Relaxed structures: GeSb2Te4

Films of GeSb2Te4 with (10-11) faces were cut to different thicknesses. Each has the bulk's composition, and bare surfaces. Indices refer to the conventional cell of the ordered crystal (R-3m). The in-plane lattice was held at the bulk's, and all atoms relaxed.

The (10-11) surface of GeSb2Te4 (R-3m), 7.3 Å film, relaxed in PBEsol:
14
Lattice="4.2432 0 0 -2.1216 12.9971 0 0 0 19.8072" pbc="T T F"
Te 0 4.949 5.863
Sb 2.122 6.173 7.29
Te 2.122 11.332 7.494
Ge 0 12.807 8.561
Te 0 2.039 8.658
Sb 0 8.083 8.938
Te 2.122 4.293 9.573
Te 2.122 9.747 10.234
Sb 0 5.957 10.869
Te 0 12.001 11.149
Ge 0 1.232 11.246
Te 2.122 2.708 12.314
Sb 2.122 7.866 12.517
Te 0 9.09 13.944
